Computed properties of MgNi3 (P-4m2)

The starting structure is a calculated one from the Open Quantum Materials Database.

The geometry is from r2SCAN (our DFT code, 500 eV cutoff) under symmetry constraints. Values from PBEsol (our DFT code), the machine-learned potential PET-OMat-S and the hybrid HISS (our DFT code) follow a separate relaxation.

Computing times, on virtual CPUs of a shared AMD EPYC server
Method | k-points | One run
r2SCAN (our DFT code) | 7×7×5 | 89 s on 1 CPU
r2SCAN (VASP) | 7×7×5 | not given
PBEsol (our DFT code) | 7×7×5 | 54 s on 1 CPU
SCAN+rVV10 (VASP) | 7×7×5 | not given
SCAN (VASP) | 7×7×5 | not given
HISS (our DFT code) | 7×7×5 | 1.9 min on 8 CPUs
HSE06 (our DFT code) | 7×7×5 | 2.2 min on 8 CPUs
PET-OMat-S | n/a | under 1 s on 1 CPU
One run is the wall time to compute the 12-atom cell from scratch, at fixed geometry with those k-points, plus any analysis of its bands, orbitals and charges, which differs between methods.

The properties listed below are for a state with no moment on Ni. HISS tends to make a metal's bands too wide and its moments too large, so a GGA is often nearer to measurement. HISS is a doubly range-separated hybrid on PBE, with exact exchange only at middle range. The density of states is a broadened average over interpolated bands, and can be 20% or more from the value at the Fermi level itself. The k-mesh alone can make changes of about 3% in the density of states, so its trend here is hardly resolved.

Property | Method and value
Formation energy (eV/atom) | r2SCAN gives −0.056, PBEsol gives −0.101, PET-OMat-S gives −0.113
Bulk modulus (GPa) | PBEsol gives 155, PET-OMat-S gives 136
Density of states within 0.4 eV of E_F (states/eV per atom) | r2SCAN gives 1.09, PBEsol gives 1.17, HISS gives 0.53
Shear modulus (GPa) | PBEsol gives 77, PET-OMat-S gives 65

The force field EAM disagrees on the shear modulus, giving 43 GPa.

At 0 K, PBEsol finds no imaginary vibration at the zone centre.

The crystal is tetragonal (P-4m2). Its primitive cell in POSCAR format:
MgNi3
1.0
0 -4.694 0
4.694 0 0
0 0 6.6585
Mg Ni
3 9
Direct
0 0 0
0.5 0 0.2643
0 0.5 0.7357
0.5 0.5 0.5
0 0.2526 0.3766
0.2526 0 0.6234
0 0.7474 0.3766
0.7474 0 0.6234
0.5 0.2526 0.8718
0.2526 0.5 0.1282
0.5 0.7474 0.8718
0.7474 0.5 0.1282